Relaxed structures: K3Na6As2P

Biaxial strain was applied to K3Na6As2P in the (010) plane. Positive strain is tensile. The atoms and the rest of the lattice relaxed, so that the only stress is the imposed one.

K3Na6As2P (Immm), relaxed in HSE06:
{"group": "Immm", "cell": {"a": 5.173, "b": 7.308, "c": 15.503}, "sites": [["As", "4j", 0, 0.5, 0.3336], ["K", "2a", 0, 0, 0], ["K", "4i", 0, 0, 0.3306], ["Na", "4h", 0, 0.2437, 0.5], ["Na", "8l", 0, 0.2535, 0.1637], ["P", "2d", 0, 0.5, 0]]}

K3Na6As2P (Immm), relaxed in HSE03:
{"group": "Immm", "cell": {"a": 5.18, "b": 7.317, "c": 15.523}, "sites": [["As", "4j", 0, 0.5, 0.3336], ["K", "2a", 0, 0, 0], ["K", "4i", 0, 0, 0.3305], ["Na", "4h", 0, 0.2436, 0.5], ["Na", "8l", 0, 0.2536, 0.1637], ["P", "2d", 0, 0.5, 0]]}

K3Na6As2P (Immm), -3% biaxial strain in the (010) plane, relaxed in HSE06:
{"group": "Immm", "cell": {"a": 5.017, "b": 7.494, "c": 15.039}, "sites": [["As", "4j", 0, 0.5, 0.3336], ["K", "2a", 0, 0, 0], ["K", "4i", 0, 0, 0.3318], ["Na", "4h", 0, 0.2441, 0.5], ["Na", "8l", 0, 0.2532, 0.1643], ["P", "2d", 0, 0.5, 0]]}

K3Na6As2P (Immm), -3% biaxial strain in the (010) plane, relaxed in PBEsol:
{"group": "Immm", "cell": {"a": 4.993, "b": 7.468, "c": 14.968}, "sites": [["As", "4j", 0, 0.5, 0.3336], ["K", "2a", 0, 0, 0], ["K", "4i", 0, 0, 0.3316], ["Na", "4h", 0, 0.2441, 0.5], ["Na", "8l", 0, 0.2532, 0.1643], ["P", "2d", 0, 0.5, 0]]}

K3Na6As2P (Immm), -3% biaxial strain in the (010) plane, relaxed in r2SCAN:
{"group": "Immm", "cell": {"a": 4.996, "b": 7.454, "c": 14.98}, "sites": [["As", "4j", 0, 0.5, 0.3336], ["K", "2a", 0, 0, 0], ["K", "4i", 0, 0, 0.3322], ["Na", "4h", 0, 0.2448, 0.5], ["Na", "8l", 0, 0.2528, 0.1646], ["P", "2d", 0, 0.5, 0]]}

K3Na6As2P (Immm), -1.5% biaxial strain in the (010) plane, relaxed in HSE06:
{"group": "Immm", "cell": {"a": 5.095, "b": 7.396, "c": 15.271}, "sites": [["As", "4j", 0, 0.5, 0.3336], ["K", "2a", 0, 0, 0], ["K", "4i", 0, 0, 0.3313], ["Na", "4h", 0, 0.244, 0.5], ["Na", "8l", 0, 0.2533, 0.1641], ["P", "2d", 0, 0.5, 0]]}

K3Na6As2P (Immm), -1.5% biaxial strain in the (010) plane, relaxed in PBEsol:
{"group": "Immm", "cell": {"a": 5.071, "b": 7.366, "c": 15.199}, "sites": [["As", "4j", 0, 0.5, 0.3336], ["K", "2a", 0, 0, 0], ["K", "4i", 0, 0, 0.331], ["Na", "4h", 0, 0.2438, 0.5], ["Na", "8l", 0, 0.2534, 0.1641], ["P", "2d", 0, 0.5, 0]]}

K3Na6As2P (Immm), -1.5% biaxial strain in the (010) plane, relaxed in r2SCAN:
{"group": "Immm", "cell": {"a": 5.074, "b": 7.363, "c": 15.212}, "sites": [["As", "4j", 0, 0.5, 0.3336], ["K", "2a", 0, 0, 0], ["K", "4i", 0, 0, 0.3317], ["Na", "4h", 0, 0.2446, 0.5], ["Na", "8l", 0, 0.2529, 0.1644], ["P", "2d", 0, 0.5, 0]]}

K3Na6As2P (Immm), +1.5% biaxial strain in the (010) plane, relaxed in HSE06:
{"group": "Immm", "cell": {"a": 5.25, "b": 7.228, "c": 15.736}, "sites": [["As", "4j", 0, 0.5, 0.3336], ["K", "2a", 0, 0, 0], ["K", "4i", 0, 0, 0.33], ["Na", "4h", 0, 0.2435, 0.5], ["Na", "8l", 0, 0.2537, 0.1634], ["P", "2d", 0, 0.5, 0]]}

K3Na6As2P (Immm), +1.5% biaxial strain in the (010) plane, relaxed in PBEsol:
{"group": "Immm", "cell": {"a": 5.225, "b": 7.189, "c": 15.662}, "sites": [["As", "4j", 0, 0.5, 0.3335], ["K", "2a", 0, 0, 0], ["K", "4i", 0, 0, 0.3297], ["Na", "4h", 0, 0.2434, 0.5], ["Na", "8l", 0, 0.2537, 0.1634], ["P", "2d", 0, 0.5, 0]]}

K3Na6As2P (Immm), +1.5% biaxial strain in the (010) plane, relaxed in r2SCAN:
{"group": "Immm", "cell": {"a": 5.228, "b": 7.205, "c": 15.675}, "sites": [["As", "4j", 0, 0.5, 0.3336], ["K", "2a", 0, 0, 0], ["K", "4i", 0, 0, 0.3306], ["Na", "4h", 0, 0.2442, 0.5], ["Na", "8l", 0, 0.2532, 0.1638], ["P", "2d", 0, 0.5, 0]]}

K3Na6As2P (Immm), +3% biaxial strain in the (010) plane, relaxed in HSE06:
{"group": "Immm", "cell": {"a": 5.327, "b": 7.155, "c": 15.969}, "sites": [["As", "4j", 0, 0.5, 0.3336], ["K", "2a", 0, 0, 0], ["K", "4i", 0, 0, 0.3291], ["Na", "4h", 0, 0.2432, 0.5], ["Na", "8l", 0, 0.2539, 0.1629], ["P", "2d", 0, 0.5, 0]]}

K3Na6As2P (Immm), +3% biaxial strain in the (010) plane, relaxed in PBEsol:
{"group": "Immm", "cell": {"a": 5.302, "b": 7.114, "c": 15.893}, "sites": [["As", "4j", 0, 0.5, 0.3335], ["K", "2a", 0, 0, 0], ["K", "4i", 0, 0, 0.329], ["Na", "4h", 0, 0.2432, 0.5], ["Na", "8l", 0, 0.2539, 0.163], ["P", "2d", 0, 0.5, 0]]}

K3Na6As2P (Immm), +3% biaxial strain in the (010) plane, relaxed in r2SCAN:
{"group": "Immm", "cell": {"a": 5.305, "b": 7.137, "c": 15.907}, "sites": [["As", "4j", 0, 0.5, 0.3336], ["K", "2a", 0, 0, 0], ["K", "4i", 0, 0, 0.3299], ["Na", "4h", 0, 0.244, 0.5], ["Na", "8l", 0, 0.2533, 0.1635], ["P", "2d", 0, 0.5, 0]]}

K3Na6As2P (Immm), +3% biaxial strain in the (010) plane, relaxed in HSE03:
{"group": "Immm", "cell": {"a": 5.336, "b": 7.163, "c": 15.989}, "sites": [["As", "4j", 0, 0.5, 0.3336], ["K", "2a", 0, 0, 0], ["K", "4i", 0, 0, 0.329], ["Na", "4h", 0, 0.2431, 0.5], ["Na", "8l", 0, 0.254, 0.1629], ["P", "2d", 0, 0.5, 0]]}

K3Na6As2P (Immm), +3% biaxial strain in the (010) plane, other dimensions held, relaxed in HSE06:
{"group": "Immm", "cell": {"a": 5.327, "b": 7.308, "c": 15.969}, "sites": [["As", "4j", 0, 0.5, 0.3336], ["K", "2a", 0, 0, 0], ["K", "4i", 0, 0, 0.3288], ["Na", "4h", 0, 0.2427, 0.5], ["Na", "8l", 0, 0.2542, 0.1628], ["P", "2d", 0, 0.5, 0]]}

K3Na6As2P (Immm), +3% biaxial strain in the (010) plane, other dimensions held, relaxed in PBEsol:
{"group": "Immm", "cell": {"a": 5.302, "b": 7.273, "c": 15.893}, "sites": [["As", "4j", 0, 0.5, 0.3335], ["K", "2a", 0, 0, 0], ["K", "4i", 0, 0, 0.3287], ["Na", "4h", 0, 0.2427, 0.5], ["Na", "8l", 0, 0.2542, 0.1629], ["P", "2d", 0, 0.5, 0]]}

K3Na6As2P (Immm), +3% biaxial strain in the (010) plane, other dimensions held, relaxed in r2SCAN:
{"group": "Immm", "cell": {"a": 5.305, "b": 7.28, "c": 15.907}, "sites": [["As", "4j", 0, 0.5, 0.3336], ["K", "2a", 0, 0, 0], ["K", "4i", 0, 0, 0.3299], ["Na", "4h", 0, 0.2439, 0.5], ["Na", "8l", 0, 0.2534, 0.1635], ["P", "2d", 0, 0.5, 0]]}
